Relaxed structures: CdHgS2

Films of CdHgS2 with (11-20) faces were cut to different thicknesses. Each has the bulk's composition, and bare surfaces. The in-plane lattice was held at the bulk's, and all atoms relaxed.

The (11-20) surface of CdHgS2 (P3m1), 6.2 Å film, relaxed in PBEsol (VASP):
12
Lattice="6.7505 0 0 0 7.188 0 0 0 17.15" pbc="T T F"
S 0.862 3.36 6.389
S 4.297 6.181 6.362
Hg 3.125 4.105 6.849
Cd 6.592 5.528 6.907
Hg 3.612 0.08 8.575
Cd 0.116 2.295 8.575
S 4.303 2.525 8.575
S 0.951 7.066 8.575
Cd 6.592 5.528 10.243
Hg 3.125 4.105 10.301
S 0.862 3.36 10.761
S 4.297 6.181 10.788
